Relaxed structures: RuCd2C6N6

In RuCd2C6N6, one N atom in 18 was replaced by P, As or Se. All runs used one cell of 45 atoms, in which the atoms and the lattice relaxed.

RuCd2C6N6 (P-31m), relaxed in HSE06:
{"group": "P-31m", "cell": {"a": 6.397, "c": 6.599}, "sites": [["C", "6k", 0, 0.2476, 0.3147], ["Cd", "2c", "1/3", "2/3", 0], ["N", "6k", 0, 0.3815, 0.1944], ["Ru", "1b", 0, 0, 0.5]]}

RuCd2C6N6 (P-31m), relaxed in PBEsol:
{"group": "P-31m", "cell": {"a": 6.302, "c": 6.636}, "sites": [["C", "6k", 0, 0.2481, 0.6846], ["Cd", "2c", "1/3", "2/3", 0], ["N", "6k", 0, 0.3836, 0.8074], ["Ru", "1b", 0, 0, 0.5]]}

RuCd2C6N6 (P-31m), relaxed in r2SCAN:
{"group": "P-31m", "cell": {"a": 6.353, "c": 6.624}, "sites": [["C", "6k", 0, 0.2495, 0.6844], ["Cd", "2c", "1/3", "2/3", 0], ["N", "6k", 0, 0.3848, 0.805], ["Ru", "1b", 0, 0, 0.5]]}

RuCd2C6N6 (P-31m), relaxed in r2SCAN+D3(BJ)-ATM:
{"group": "P-31m", "cell": {"a": 6.334, "c": 6.61}, "sites": [["C", "6k", 0, 0.2504, 0.6839], ["Cd", "2c", "1/3", "2/3", 0], ["N", "6k", 0, 0.3868, 0.8039], ["Ru", "1b", 0, 0, 0.5]]}

As substituting for N in RuCd2C6N6 (P-31m), 1 in 18, relaxed in r2SCAN+D3(BJ)-ATM:
45
Lattice="3.2503 5.5436 -6.579 3.2503 -5.5436 -6.579 -6.4897 0 -6.5724" pbc="T T T"
C -0.869 -1.386 -17.655
C -0.869 1.386 -17.655
C 1.458 0 -17.412
Ru -0.141 0 -16.403
C 0.671 -1.364 -15.179
C -1.822 0 -15.222
C 0.671 1.364 -15.179
N -2.014 -3.359 -14.457
N -2.014 3.359 -14.457
N 1.197 -2.094 -14.427
N 4.089 0 -14.441
N 1.197 2.094 -14.427
Cd -0.033 -3.605 -13.233
Cd -0.033 3.605 -13.233
N -1.275 -2.033 -11.937
N 2.47 0 -11.906
N -1.275 2.033 -11.937
C -0.799 -1.341 -11.118
C 1.611 0 -11.105
C -0.799 1.341 -11.118
Ru 0.016 0 -9.882
C 0.799 -1.392 -8.673
C -1.609 0 -8.693
C 0.799 1.392 -8.673
N -2.533 0 -7.968
N 1.227 -2.166 -7.902
N 3.773 0 -7.896
N 1.227 2.166 -7.902
Cd 0.022 -3.727 -6.629
Cd 3.198 -1.851 -6.576
Cd 3.198 1.851 -6.576
Cd 0.022 3.727 -6.629
N 2.02 -3.4 -5.324
N -1.019 -2.205 -5.301
N -1.019 2.205 -5.301
N 2.02 3.4 -5.324
N 2.542 0 -5.248
As -3.429 0 -4.814
C -0.643 -1.424 -4.515
C 1.673 0 -4.462
C -0.643 1.424 -4.515
Ru 0.067 0 -3.274
C 0.817 -1.393 -2.069
C -1.539 0 -2.07
C 0.817 1.393 -2.069

Se substituting for N in RuCd2C6N6 (P-31m), 1 in 18, spin-polarized, relaxed in HSE06:
45
Lattice="3.3034 5.6219 -6.598 3.3034 -5.6219 -6.598 -6.5183 0 -6.5568" pbc="T T T"
C -0.798 -1.395 -17.649
C -0.798 1.395 -17.649
C 1.518 0 -17.434
Ru -0.087 0 -16.384
C 0.745 -1.357 -15.186
C -1.728 0 -15.197
C 0.745 1.357 -15.186
N -2.018 -3.428 -14.468
N 1.295 -2.084 -14.454
N 4.172 0 -14.473
N 1.295 2.084 -14.454
N -2.018 3.428 -14.468
Cd 0.028 -3.566 -13.334
Cd 0.028 3.566 -13.334
N -1.221 -2.044 -11.943
N 2.53 0 -11.923
N -1.221 2.044 -11.943
C -0.744 -1.345 -11.135
C 1.672 0 -11.128
C -0.744 1.345 -11.135
Ru 0.074 0 -9.901
C 0.844 -1.391 -8.674
C -1.543 0 -8.694
C 0.844 1.391 -8.674
N 1.248 -2.158 -7.888
N -2.437 0 -7.942
N 3.921 0 -7.861
N 1.248 2.158 -7.888
Cd 0.073 -3.775 -6.605
Cd 3.245 -1.862 -6.575
Cd 3.245 1.862 -6.575
Cd 0.073 3.775 -6.605
N 2.101 -3.469 -5.322
N -0.979 -2.231 -5.3
N 2.502 0 -5.264
N -0.979 2.231 -5.3
N 2.101 3.469 -5.322
Se -3.59 0 -5.076
C -0.653 -1.431 -4.518
C 1.643 0 -4.472
C -0.653 1.431 -4.518
Ru 0.039 0 -3.273
C 0.79 -1.399 -2.068
C -1.571 0 -2.068
C 0.79 1.399 -2.068

Se substituting for N in RuCd2C6N6 (P-31m), 1 in 18, spin-polarized, relaxed in PBEsol:
45
Lattice="3.252 5.5433 -6.6305 3.252 -5.5433 -6.6305 -6.405 0 -6.5825" pbc="T T T"
C -0.794 -1.381 -17.727
C -0.794 1.381 -17.727
C 1.507 0 -17.503
Ru -0.09 0 -16.467
C 0.744 -1.338 -15.27
C -1.705 0 -15.274
C 0.744 1.338 -15.27
N -1.962 -3.373 -14.521
N 1.311 -2.057 -14.525
N 4.097 0 -14.534
N 1.311 2.057 -14.525
N -1.962 3.373 -14.521
Cd 0.061 -3.521 -13.392
Cd 0.061 3.521 -13.392
N -1.186 -2.039 -12.008
N 2.5 0 -11.989
N -1.186 2.039 -12.008
C -0.728 -1.333 -11.178
C 1.646 0 -11.172
C -0.728 1.333 -11.178
Ru 0.072 0 -9.94
C 0.835 -1.375 -8.717
C -1.518 0 -8.718
C 0.835 1.375 -8.717
N 1.243 -2.141 -7.915
N -2.397 0 -7.927
N 3.84 0 -7.883
N 1.243 2.141 -7.915
Cd 0.074 -3.727 -6.643
Cd 3.204 -1.84 -6.609
Cd 3.204 1.84 -6.609
Cd 0.074 3.727 -6.643
N 2.046 -3.403 -5.359
N 2.046 3.403 -5.359
N -0.991 -2.202 -5.345
N 2.488 0 -5.299
N -0.991 2.202 -5.345
Se -3.491 0 -5.056
C -0.648 -1.412 -4.541
C 1.625 0 -4.493
C -0.648 1.412 -4.541
Ru 0.036 0 -3.296
C 0.781 -1.381 -2.087
C -1.549 0 -2.089
C 0.781 1.381 -2.087

Se substituting for N in RuCd2C6N6 (P-31m), 1 in 18, spin-polarized, relaxed in r2SCAN:
45
Lattice="3.2958 5.5848 -6.6258 3.2958 -5.5848 -6.6258 -6.4459 0 -6.5556" pbc="T T T"
C -0.789 -1.402 -17.679
C -0.789 1.402 -17.679
C 1.52 0 -17.48
Ru -0.082 0 -16.422
C 0.778 -1.353 -15.238
C -1.713 0 -15.229
C 0.778 1.353 -15.238
N -1.929 -3.392 -14.505
N 1.367 -2.071 -14.52
N 4.182 0 -14.531
N 1.367 2.071 -14.52
N -1.929 3.392 -14.505
Cd 0.117 -3.545 -13.353
Cd 0.117 3.545 -13.353
N -1.168 -2.056 -11.971
N 2.552 0 -11.969
N -1.168 2.056 -11.971
C -0.704 -1.35 -11.156
C 1.701 0 -11.159
C -0.704 1.35 -11.156
Ru 0.109 0 -9.923
C 0.88 -1.395 -8.704
C -1.502 0 -8.701
C 0.88 1.395 -8.704
N 1.284 -2.17 -7.919
N -2.386 0 -7.927
N 3.865 0 -7.885
N 1.284 2.17 -7.919
Cd 0.093 -3.755 -6.636
Cd 3.25 -1.86 -6.599
Cd 3.25 1.86 -6.599
Cd 0.093 3.755 -6.636
N 2.061 -3.417 -5.33
N -1.009 -2.208 -5.334
N 2.539 0 -5.272
N -1.009 2.208 -5.334
N 2.061 3.417 -5.33
Se -3.568 0 -5.051
C -0.651 -1.423 -4.541
C 1.668 0 -4.486
C -0.651 1.423 -4.541
Ru 0.056 0 -3.295
C 0.811 -1.399 -2.086
C -1.55 0 -2.083
C 0.811 1.399 -2.086
